Relaxed structures: AlAs

Films of AlAs were cut with (001) or (110) faces. Each has the bulk's composition, and bare surfaces. The in-plane lattice was held at the bulk's, and all atoms relaxed.

The (001) surface of AlAs (Fm-3m), 13.1 Å film, relaxed in PBEsol (GPAW):
10
Lattice="3.7151 0 0 0 3.7151 0 0 0 23.5022" pbc="T T F"
As 0 0 6.37
Al 1.858 1.858 6.677
Al 0 0 8.985
As 1.858 1.858 9.222
As 0 0 11.751
Al 1.858 1.858 11.751
As 1.858 1.858 14.28
Al 0 0 14.517
Al 1.858 1.858 16.825
As 0 0 17.133

The (110) surface of AlAs (Fm-3m), 13.0 Å film, relaxed in PBEsol (GPAW):
14
Lattice="5.254 0 0 0 3.7151 0 0 0 24.1393" pbc="T T F"
As 0 1.858 6.387
Al 2.627 1.858 6.662
Al 0 0 8.17
As 2.627 0 8.335
As 0 1.858 10.167
Al 2.627 1.858 10.26
Al 0 0 12.07
As 2.627 0 12.07
Al 2.627 1.858 13.88
As 0 1.858 13.972
As 2.627 0 15.804
Al 0 0 15.969
Al 2.627 1.858 17.477
As 0 1.858 17.753
